Crystal record: AuInSSe (P4mm)

The starting structure is that of SnS (Pnma), with Sn replaced by equal parts of Au and In and half of the S replaced by Se in one ordered arrangement.

How was it computed?
We optimised the atoms and lattice with plane-wave PBEsol in VASP, keeping the symmetry.

Computing times, on virtual CPUs of a shared Intel Xeon server
Method | k-points | One run
PBEsol (VASP) | 9×9×3 | 1.9 min on 1 CPU
r2SCAN (VASP) | 9×9×3 | 5.3 min on 1 CPU
One run is the wall time to compute the 8-atom cell from scratch, at fixed geometry with those k-points, plus any analysis of its bands, orbitals and charges, which differs between methods.

A machine-learned potential finds that this structure, once disturbed, distorts and gains at least 64 meV per atom. The formation energy's elemental references include the S8 molecule. The density of states is a broadened average over interpolated bands, and can be 20% or more from the value at the Fermi level itself.

Where are the atoms?
The crystal is tetragonal (P4mm). Its primitive cell in JSON:
{"lattice_angstrom": [[3.7788, 0.0, 0.0001], [0.0, 3.7788, 0.0], [-0.0004, 0.0, 11.56]], "species": ["S", "S", "Se", "Se", "In", "In", "Au", "Au"], "fractional": [[0.25, 0.5, 0.3776], [0.75, 0.0, 0.6224], [0.75, 0.0, 0.1352], [0.25, 0.5, 0.8481], [0.25, 0.5, 0.6017], [0.75, 0.0, 0.9001], [0.75, 0.0, 0.3805], [0.25, 0.5, 0.1344]]}

What does the calculation predict?
Method | Formation energy (eV/atom) | Volume per atom (Å³) | Density of states at E_F (states/eV per atom)
PBEsol | −0.199 | 20.63 | 0.23

It has no band gap in PBEsol. The machine-learned potential SevenNet-0 has no result, as it relaxes the crystal to another structure.